Relaxed structures: GeO2

The amount of V in GeO2 was varied, by putting it in place of one Ge atom in cells of 36, 24 and 12 atoms. In each cell the atoms and the lattice relaxed.

V substituting for Ge in GeO2 (I4/m), 8.33% V, spin-polarized, relaxed in r2SCAN:
36
Lattice="4.8848 4.8852 -4.3126 -4.8848 -4.8852 -4.3126 -4.8775 4.8778 4.3126" pbc="T T T"
Ge -3.232 -1.451 -5.75
Ge -1.459 3.236 -5.75
O -4.481 -1.566 -4.32
O -2.011 -1.49 -4.317
Ge -3.42 1.647 -4.309
O -1.505 1.992 -4.32
Ge 1.649 3.42 -4.312
O -1.574 4.464 -4.309
O -6.39 -2.893 -2.868
Ge -3.236 -1.465 -2.876
O -6.459 -0.421 -2.878
O -3.303 0.408 -2.874
O -3.356 2.874 -2.869
Ge -1.452 3.202 -2.884
O 0.404 3.319 -2.867
O 2.874 3.396 -2.871
O -2.872 6.405 -2.915
O -4.476 -1.59 -1.438
O -2.031 -1.513 -1.438
O -7.755 1.511 -1.438
O -5.289 1.578 -1.438
Ge -3.42 1.637 -1.438
O -1.497 1.986 -1.438
O -1.6 4.459 -1.438
O 1.564 5.301 -1.438
V -1.617 6.299 -1.438
O 1.514 7.76 -1.438
O -3.303 0.408 -0.001
Ge -6.529 1.46 -0.008
O -3.356 2.874 -0.006
Ge -1.452 3.202 0.009
O -2.872 6.405 0.04
O -0.395 6.477 0.034
O -5.28 1.592 1.403
Ge -3.42 1.647 1.434
Ge -1.644 6.345 1.446

V substituting for Ge in GeO2 (I4/m), 8.33% V, spin-polarized, relaxed in PBEsol:
36
Lattice="4.9048 4.9076 -4.328 -4.9048 -4.9076 -4.328 -4.8938 4.8966 4.328" pbc="T T T"
Ge -3.246 -1.462 -5.771
Ge -1.467 3.25 -5.771
O -4.498 -1.576 -4.335
O -2.015 -1.492 -4.331
Ge -3.429 1.651 -4.326
O -1.505 1.996 -4.334
Ge 1.658 3.432 -4.33
O -1.582 4.482 -4.324
O -6.409 -2.912 -2.879
Ge -3.247 -1.476 -2.884
O -6.487 -0.426 -2.889
O -3.314 0.409 -2.884
O -3.377 2.89 -2.879
Ge -1.461 3.218 -2.894
O 0.407 3.331 -2.878
O 2.889 3.416 -2.883
O -2.872 6.426 -2.914
O -0.399 6.505 -2.905
O -4.493 -1.603 -1.443
O -2.035 -1.521 -1.443
O -7.789 1.509 -1.443
O -5.31 1.587 -1.443
Ge -3.43 1.643 -1.443
O -1.497 1.992 -1.443
O -1.61 4.484 -1.443
O 1.58 5.324 -1.443
V -1.615 6.325 -1.443
O 1.517 7.798 -1.443
O -3.314 0.409 -0.001
Ge -6.553 1.467 -0.007
O -3.377 2.89 -0.006
Ge -1.461 3.218 0.009
O -2.872 6.426 0.029
O -0.399 6.505 0.019
Ge -3.429 1.651 1.44
Ge -1.648 6.374 1.45

V substituting for Ge in GeO2 (I4/m), 12.5% V, spin-polarized, relaxed in r2SCAN:
24
Lattice="-0.0002 0.0003 5.7611 -4.8875 -4.8935 -1.4404 4.875 -4.8807 -1.4407" pbc="T T T"
O -1.511 -7.782 -1.441
Ge 1.641 -6.343 -1.44
O -1.615 -5.312 -1.444
Ge -1.463 -6.565 0.011
O 0.389 -6.441 -0.005
O 2.862 -6.365 -0.001
O -2.879 -3.358 0.032
O -0.402 -3.291 0.027
Ge 1.46 -3.238 0.003
O -1.511 -7.792 1.44
Ge 1.64 -6.342 1.439
O -1.585 -5.31 1.442
O 1.576 -4.472 1.441
Ge -1.655 -3.419 1.441
O 1.527 -2.003 1.441
O -2.882 -3.355 2.849
Ge -1.466 -6.568 2.869
O 0.392 -6.463 2.884
O 2.839 -6.389 2.881
O -0.404 -3.289 2.854
Ge 1.454 -3.24 2.876
O 1.557 -4.469 4.319
V -1.628 -3.471 4.322
O 1.514 -2.011 4.319

V substituting for Ge in GeO2 (I4/m), 12.5% V, spin-polarized, relaxed in PBEsol:
24
Lattice="-0.0003 0.0001 5.7798 -4.9071 -4.9175 -1.4448 4.8885 -4.8985 -1.4453" pbc="T T T"
O -1.516 -7.819 -1.445
Ge 1.644 -6.372 -1.446
O -1.631 -5.33 -1.447
Ge -1.477 -6.592 0.01
O 0.388 -6.472 -0.005
O 2.873 -6.386 0
O -2.884 -3.379 0.021
O -0.411 -3.304 0.012
Ge 1.465 -3.252 0.002
O -1.516 -7.83 1.445
Ge 1.641 -6.372 1.446
O -1.597 -5.334 1.447
O 1.577 -4.489 1.445
Ge -1.662 -3.432 1.445
O 1.52 -2.006 1.445
Ge -1.481 -6.595 2.879
O 0.388 -6.491 2.895
O 2.848 -6.417 2.89
O -2.887 -3.376 2.869
O -0.413 -3.303 2.878
Ge 1.459 -3.254 2.887
O 1.567 -4.486 4.334
V -1.633 -3.49 4.336
O 1.511 -2.012 4.334

V substituting for Ge in GeO2 (I4/m), 25% V, spin-polarized, relaxed in r2SCAN:
12
Lattice="0 0 -2.856 4.8537 -4.9592 -1.428 -4.9008 -5.0076 1.428" pbc="T T T"
O 0.364 -6.524 -2.856
O 2.817 -6.513 -2.856
Ge 1.464 -3.303 -2.856
O -1.511 -7.939 -1.428
Ge 1.631 -6.418 -1.428
O -1.662 -5.455 -1.428
O 1.588 -4.54 -1.428
V -1.679 -3.571 -1.428
O 1.51 -2.07 -1.428
Ge -1.488 -6.708 0
O -2.917 -3.388 0
O -0.398 -3.372 0

V substituting for Ge in GeO2 (I4/m), 25% V, spin-polarized, relaxed in PBEsol:
12
Lattice="0 0 -2.8624 4.8456 -4.9595 -1.4312 -4.9242 -5.0388 1.4312" pbc="T T T"
O 0.34 -6.533 -2.862
O 2.812 -6.537 -2.862
Ge 1.454 -3.308 -2.862
O -1.53 -7.973 -1.431
Ge 1.615 -6.441 -1.431
O -1.696 -5.467 -1.431
O 1.586 -4.548 -1.431
V -1.687 -3.598 -1.431
O 1.494 -2.061 -1.431
Ge -1.518 -6.737 0
O -2.922 -3.408 0
O -0.42 -3.377 0
